Relaxed structures: Ba2SrAl2As4

One point defect at a time was put into Ba2SrAl2As4: Al vacancy; As vacancy (7-fold site); Ba vacancy. The perfect cell has 36 atoms. Its lattice was held, and the atoms relaxed.

Ba2SrAl2As4 (P-1), relaxed in r2SCAN:
{"group": "P-1", "cell": {"a": 4.194, "b": 7.959, "c": 8.463, "alpha": 110.24, "beta": 104.35, "gamma": 90.0}, "sites": [["Al", "2i", 0.328, 0.027, 0.656], ["As", "2i", 0.2125, 0.1758, 0.4249], ["As", "2i", 0.4705, 0.2582, 0.941], ["Ba", "2i", 0.1234, 0.5465, 0.2471], ["Sr", "1a", 0, 0, 0]]}

Ba2SrAl2As4 (P-1), relaxed in PBEsol:
{"group": "P-1", "cell": {"a": 4.161, "b": 7.807, "c": 8.341, "alpha": 109.81, "beta": 104.44, "gamma": 90.0}, "sites": [["Al", "2i", 0.3287, 0.0258, 0.6574], ["As", "2i", 0.212, 0.1813, 0.4244], ["As", "2i", 0.4722, 0.2636, 0.9446], ["Ba", "2i", 0.1254, 0.5476, 0.2502], ["Sr", "1a", 0, 0, 0]]}

A neutral Al vacancy in Ba2SrAl2As4 (P-1), 36-atom cell, spin-polarized, relaxed in r2SCAN:
35
Lattice="5.3881 2.0972 7.4109 -8.199 6.2915 0.0348 -2.8109 -8.3887 7.4457" pbc="T T T"
As -1.27 2.062 1.883
Ba -3.43 4.172 3.24
Ba -3.365 0.026 3.407
Ba 0.462 -0.063 4.004
Ba -7.739 2.151 4.126
As -1.68 2.03 5.543
As -1.7 -2.072 5.613
As -9.802 0.032 5.58
As -5.765 0.252 6.097
As 2.395 1.968 6.112
As -5.834 4.282 6.157
Al 0.059 2.054 7.214
Al 0.057 -2.072 7.262
Al -7.999 -0.044 7.267
Sr -2.816 4.21 7.372
Sr -2.893 -4.182 7.512
Al 2.473 4.128 7.495
Sr -2.952 -0.039 7.571
Al 2.445 -0.007 7.647
Al -5.732 2.182 7.598
As 0.139 4.219 8.593
As 0.153 -4.173 8.723
As -8.15 -2.145 8.725
As 0.127 0.017 8.777
As 4.182 -0.004 9.301
As -4.025 2.168 9.365
As -3.821 -2.068 10.229
Ba -6.196 0.04 10.696
Ba 2.029 -2.101 10.832
Ba -2.13 -4.434 11.535
Ba -1.981 0.142 11.712
As -4.371 -2.091 12.665
As -0.32 -2.324 13.4
Al -2.469 -2.023 14.572
Sr -5.612 0 14.836

A neutral Al vacancy in Ba2SrAl2As4 (P-1), 36-atom cell, spin-polarized, relaxed in PBEsol:
35
Lattice="5.3416 2.0806 7.3154 -8.0771 6.2417 -0.0028 -2.7355 -8.3222 7.3125" pbc="T T T"
As -1.221 2.046 1.89
Ba -3.377 4.143 3.168
Ba -3.318 0.019 3.322
Ba 0.495 -0.058 3.956
Ba -7.576 2.137 4.033
As -9.658 0.037 5.408
As -1.657 2.008 5.406
As -1.658 -2.056 5.468
As -5.628 0.227 5.954
As 2.41 1.956 5.988
As -5.686 4.242 5.992
Al 0.084 -2.056 7.141
Al -7.864 -0.04 7.119
Al 0.075 2.034 7.1
Sr -2.737 4.176 7.24
Sr -2.817 -4.133 7.387
Sr -2.871 -0.052 7.442
Al 2.486 4.101 7.384
Al 2.46 -0.009 7.532
Al -5.588 2.16 7.452
As 0.154 4.187 8.492
As 0.174 -4.139 8.613
As -8.008 -2.121 8.586
As 0.144 0.012 8.668
As 4.188 -0.007 9.204
As -3.893 2.146 9.246
As -3.71 -2.055 9.999
Ba -6.072 0.031 10.485
Ba 2.036 -2.081 10.651
Ba -2.046 -4.383 11.359
Ba -1.91 0.132 11.523
As -4.276 -2.078 12.424
As -0.236 -2.281 13.161
Al -2.391 -2.004 14.331
Sr -5.463 -0.002 14.569

A neutral As vacancy (7-fold site) in Ba2SrAl2As4 (P-1), 36-atom cell, relaxed in r2SCAN (doubtful: the result may have an error that comes from the set-up or the analysis):
35
Lattice="5.3881 2.0972 7.4109 -8.199 6.2915 0.0348 -2.8109 -8.3887 7.4457" pbc="T T T"
Al -2.922 2.13 0.164
As -1.233 2.186 1.911
Ba -3.308 0.019 3.344
Ba -3.373 4.185 3.371
Ba 0.493 -0.023 4.079
Ba -7.721 2.115 4.116
As -1.597 2.085 5.531
As -1.617 -2.098 5.554
As -9.785 -0.003 5.576
As -5.783 -4.188 6.113
As 2.396 2.08 6.145
As -5.808 0.026 6.164
As -5.818 4.184 6.174
Al 0.085 -2.103 7.28
Al -8.096 -0.012 7.322
Al 0.084 2.09 7.282
Sr -2.812 -4.21 7.402
Sr -2.825 0.011 7.403
Sr -2.817 4.197 7.422
Al 2.45 -0.012 7.61
Al -5.745 2.084 7.637
Al -5.615 -2.103 7.707
As 0.159 4.237 8.688
As 0.144 -4.197 8.767
As -8.033 -2.129 8.763
As 0.14 -0.004 8.763
As 4.166 -0.001 9.313
As -4.034 2.02 9.362
Ba 2.076 -2.107 10.777
Ba -6.159 -0.006 10.808
Ba -2.221 -4.3 11.61
Ba -2.185 0.109 11.619
As -4.373 -2.09 12.805
Al -2.684 -2.074 14.622
Sr -5.626 0 14.877

A neutral As vacancy (7-fold site) in Ba2SrAl2As4 (P-1), 36-atom cell, relaxed in PBEsol (doubtful: the result may have an error that comes from the set-up or the analysis):
35
Lattice="5.3416 2.0806 7.3154 -8.0771 6.2417 -0.0028 -2.7355 -8.3222 7.3125" pbc="T T T"
Al -2.857 2.114 0.146
As -1.187 2.161 1.92
Ba -3.271 0.018 3.276
Ba -3.318 4.164 3.297
Ba 0.524 -0.02 4.013
Ba -7.562 2.097 4.013
As -1.59 -2.081 5.414
As -9.632 -0.005 5.397
As -1.567 2.07 5.39
As -5.644 -4.145 5.959
As -5.672 0.015 6.008
As 2.408 2.063 6.019
As -5.678 4.151 6.004
Al 0.104 -2.088 7.155
Al -7.961 -0.015 7.169
Al 0.096 2.074 7.165
Sr -2.73 -4.178 7.278
Sr -2.743 0.011 7.277
Sr -2.742 4.165 7.289
Al 2.465 -0.014 7.496
Al -5.604 2.068 7.484
Al -5.484 -2.086 7.576
As -7.908 -2.112 8.631
As 0.178 4.206 8.587
As 0.165 -4.162 8.66
As 0.157 -0.008 8.656
As 4.162 -0.002 9.223
As -3.913 2.01 9.236
Ba 2.074 -2.092 10.613
Ba -6.037 -0.016 10.596
Ba -2.116 -4.253 11.418
Ba -2.086 0.095 11.423
As -4.268 -2.072 12.549
Al -2.593 -2.054 14.379
Sr -5.477 0 14.609

A neutral Ba vacancy in Ba2SrAl2As4 (P-1), 36-atom cell, relaxed in r2SCAN (doubtful: the result may have an error that comes from the set-up or the analysis):
35
Lattice="5.3881 2.0972 7.4109 -8.199 6.2915 0.0348 -2.8109 -8.3887 7.4457" pbc="T T T"
Sr 0.052 0.003 0.158
Al -2.908 2.099 0.204
As -1.218 2.172 1.916
Ba -3.098 0.005 3.413
Ba -3.427 4.209 3.38
Ba -7.676 2.322 4.085
As -9.834 0.01 5.55
As -1.674 -2.102 5.553
As -1.687 2.12 5.564
As -5.764 0.035 6.13
As 2.425 2.111 6.165
As -5.789 4.172 6.2
Al 0.1 -2.052 7.188
Al -8.07 0.011 7.218
Al 0.108 2.064 7.189
Sr -2.821 -4.187 7.455
Sr -2.818 -0.002 7.478
Sr -2.827 4.192 7.468
Al -5.691 -2.098 7.604
Al 2.462 -0.004 7.608
Al -5.699 2.105 7.684
As 0.17 -4.199 8.708
As -7.96 -2.101 8.677
As 0.155 0.011 8.727
As 0.166 4.19 8.707
As 4.164 -0.064 9.317
As -4.03 -2.109 9.391
As -4.008 2.072 9.437
Ba 2.02 -2.1 10.779
Ba -6.21 -0.042 10.863
Ba -2.293 -4.413 11.5
Ba -2.29 0.001 11.52
As -4.45 -2.096 12.964
As -0.392 -2.117 13.507
Al -2.693 -2.117 14.63

A neutral Ba vacancy in Ba2SrAl2As4 (P-1), 36-atom cell, relaxed in PBEsol (doubtful: the result may have an error that comes from the set-up or the analysis):
35
Lattice="5.3416 2.0806 7.3154 -8.0771 6.2417 -0.0028 -2.7355 -8.3222 7.3125" pbc="T T T"
Sr 0.05 0.003 0.146
Al -2.841 2.08 0.198
As -1.16 2.149 1.938
Ba -3.1 0.007 3.323
Ba -3.378 4.177 3.298
Ba -7.528 2.273 4.004
As -1.658 -2.087 5.406
As -9.686 0.004 5.363
As -1.667 2.102 5.412
As -5.624 0.038 5.966
As 2.443 2.091 6.049
As -5.656 4.141 6.043
Al 0.108 -2.036 7.069
Al -7.933 0.01 7.062
Al 0.119 2.046 7.064
Sr -2.744 -4.159 7.323
Sr -2.74 -0.001 7.343
Sr -2.75 4.163 7.333
Al -5.547 -2.082 7.449
Al 2.482 -0.004 7.506
Al -5.556 2.089 7.533
As -7.819 -2.081 8.534
As 0.185 -4.164 8.596
As 0.168 0.013 8.621
As 0.18 4.149 8.601
As 4.175 -0.053 9.241
As -3.902 -2.09 9.269
As -3.877 2.058 9.316
Ba 2.019 -2.081 10.597
Ba -6.083 -0.033 10.639
Ba -2.186 -4.349 11.325
Ba -2.178 -0.004 11.346
As -4.34 -2.079 12.687
As -0.298 -2.108 13.259
Al -2.6 -2.101 14.388
